Relaxed structures: Ta2CrB2

In Ta2CrB2, one Cr atom in 6 was replaced by Ti or Mn. All runs used one cell of 30 atoms, in which the atoms and the lattice relaxed.

Ti substituting for Cr in Ta2CrB2 (P4/mbm), 1 in 6, relaxed in r2SCAN:
{"group": "P4/m", "cell": {"a": 5.946, "c": 9.693}, "sites": [["B", "4j", 0.1113, 0.3904, 0], ["B", "8l", 0.1101, 0.3888, 0.334], ["Cr", "1c", 0.5, 0.5, 0], ["Cr", "2g", 0, 0, 0.3328], ["Cr", "2h", 0.5, 0.5, 0.3343], ["Ta", "4k", 0.1807, 0.681, 0.5], ["Ta", "8l", 0.1829, 0.6779, 0.1682], ["Ti", "1a", 0, 0, 0]]}

Ti substituting for Cr in Ta2CrB2 (P4/mbm), 1 in 6, relaxed in PBEsol:
{"group": "P4/m", "cell": {"a": 5.915, "c": 9.658}, "sites": [["B", "4j", 0.1124, 0.3906, 0], ["B", "8l", 0.111, 0.3879, 0.3339], ["Cr", "1c", 0.5, 0.5, 0], ["Cr", "2g", 0, 0, 0.3328], ["Cr", "2h", 0.5, 0.5, 0.3342], ["Ta", "4k", 0.1804, 0.6808, 0.5], ["Ta", "8l", 0.1825, 0.6782, 0.168], ["Ti", "1a", 0, 0, 0]]}

Ti substituting for Cr in Ta2CrB2 (P4/mbm), 1 in 6, relaxed in HSE06:
{"group": "P4/m", "cell": {"a": 5.941, "c": 9.663}, "sites": [["B", "4j", 0.1098, 0.3898, 0], ["B", "8l", 0.109, 0.3898, 0.3341], ["Cr", "1c", 0.5, 0.5, 0], ["Cr", "2g", 0, 0, 0.3327], ["Cr", "2h", 0.5, 0.5, 0.3345], ["Ta", "4k", 0.1813, 0.6818, 0.5], ["Ta", "8l", 0.1839, 0.678, 0.1687], ["Ti", "1a", 0, 0, 0]]}

Mn substituting for Cr in Ta2CrB2 (P4/mbm), 1 in 6, relaxed in r2SCAN:
{"group": "P4/m", "cell": {"a": 5.902, "c": 9.686}, "sites": [["B", "4j", 0.1111, 0.3886, 0], ["B", "8l", 0.1114, 0.3891, 0.3333], ["Cr", "1c", 0.5, 0.5, 0], ["Cr", "2g", 0, 0, 0.3327], ["Cr", "2h", 0.5, 0.5, 0.333], ["Mn", "1a", 0, 0, 0], ["Ta", "4k", 0.1806, 0.6808, 0.5], ["Ta", "8l", 0.1808, 0.6806, 0.167]]}

Mn substituting for Cr in Ta2CrB2 (P4/mbm), 1 in 6, relaxed in PBEsol:
{"group": "P4/m", "cell": {"a": 5.87, "c": 9.665}, "sites": [["B", "4j", 0.1119, 0.3874, 0], ["B", "8l", 0.1122, 0.3882, 0.3333], ["Cr", "1c", 0.5, 0.5, 0], ["Cr", "2g", 0, 0, 0.333], ["Cr", "2h", 0.5, 0.5, 0.3331], ["Mn", "1a", 0, 0, 0], ["Ta", "4k", 0.1804, 0.6806, 0.5], ["Ta", "8l", 0.1805, 0.6803, 0.167]]}

Mn substituting for Cr in Ta2CrB2 (P4/mbm), 1 in 6, relaxed in HSE06:
{"group": "P4/m", "cell": {"a": 5.905, "c": 9.631}, "sites": [["B", "4j", 0.1097, 0.3907, 0], ["B", "8l", 0.11, 0.3906, 0.3333], ["Cr", "1c", 0.5, 0.5, 0], ["Cr", "2g", 0, 0, 0.3324], ["Cr", "2h", 0.5, 0.5, 0.3329], ["Mn", "1a", 0, 0, 0], ["Ta", "4k", 0.1814, 0.6816, 0.5], ["Ta", "8l", 0.1817, 0.6814, 0.167]]}

Mn substituting for Cr in Ta2CrB2 (P4/mbm), 1 in 6, relaxed in HISS:
{"group": "P4/m", "cell": {"a": 5.897, "c": 9.582}, "sites": [["B", "4j", 0.1087, 0.392, 0], ["B", "8l", 0.109, 0.3916, 0.3334], ["Cr", "1c", 0.5, 0.5, 0], ["Cr", "2g", 0, 0, 0.3323], ["Cr", "2h", 0.5, 0.5, 0.3329], ["Mn", "1a", 0, 0, 0], ["Ta", "4k", 0.1817, 0.682, 0.5], ["Ta", "8l", 0.1822, 0.6817, 0.167]]}
